Magnetic moments of CsNa2CoF5 (P4/mbm)

The starting structure is that of CsK2PdF5 (P4/mbm), with Pd replaced by Co, and K replaced by Na.

Method
VASP relaxed the atoms and the lattice in PBE+U, with PBE PAW potentials (F, Na_pv, Co, Cs_sv), a 520 eV cutoff, Gaussian smearing of 0.05 eV, U = 3.32 eV on Co d and 3×3×4 k-points along the computed cell's own vectors. r2SCAN was run once at that geometry, with no U, from the same starting spins. The spins are collinear and spin–orbit coupling is left out, so no moment has an orbital part. An atom's moment is the part within a sphere round it, so the atoms' moments needn't add up to the cell's. In a test, such moments on V to Ni lay typically 0.2 to 0.4 μB from measured ordered moments. In a test, a search of spin orders like the one below ended with antiparallel spins for three in four known antiferromagnets, and with parallel ones for seven in eight ferromagnets.

Computing times, on virtual CPUs of a shared Intel Xeon server
Method | k-points | Work | Runs | Total CPU time
PBE+U (VASP) | 3×3×4 | 1 cell of 18 atoms, relaxed | 5 | 54 min
r2SCAN (VASP) | 3×3×4 | 1 cell of 18 atoms, fixed geometry | 1 | 44 min
A total includes any relaxation, mostly from another method's geometry, and further runs for band edges, spin states, other properties or references, whose cells and meshes can differ.

A machine-learned potential finds that the relaxed structure, once disturbed, distorts and gains about 23 meV per atom or more. The PBE+U formation energy is against the pure elements, each relaxed by the same method but with no U on Co. It includes the fitted corrections of Wang et al. (2021) that the Materials Project uses: −0.462 eV for each F and −1.638 eV for each Co. In a test on known compounds, such values lay typically 0.05 eV per atom from measured enthalpies, and over 0.18 in one case of ten. It doesn't show whether the crystal is stable against other compounds.

Structure
The crystal is tetragonal, P4/mbm (No. 127), with a = 6.993 Å, c = 6.059 Å. These and the sites are of the conventional cell, and the computed one has 18 atoms.

Element | Site | Position | Spin moment in PBE+U (μB) | Spin moment in r2SCAN (μB)
F | 8k | 0.1329, 0.3671, 0.2317 | 0.06 | 0.07
F | 2b | 0, 0, 1/2 | 0.00 | 0.00
Na | 4h | 0.3035, 0.1965, 1/2 | 0.00 | 0.00
Co | 2d | 0, 1/2, 0 | 2.73 | 2.70
Cs | 2a | 0, 0, 0 | 0.00 | 0.00

Results
Net spin moment of the 18-atom cell: PBE+U gives 6.00 μB, r2SCAN gives 6.00 μB
Formation energy: PBE+U gives −2.646 eV/atom
Volume: PBE+U gives 16.46 Å³ per atom

In PBE+U the state given has parallel spins, and a gap at the computed k-points. Its spins started with sizes of 4 μB on Co. The crystal was first relaxed from a start with parallel spins, and one other pattern of signs was then tried at that geometry. The first state is the one given. The other had antiparallel spins that cancel, and lay within 1 meV per atom of Co of it, above or below. So small a difference leaves the true order open. The relaxation kept the symmetry of the atoms and their starting spins. Any distortions of under 0.02 Å were then averaged out.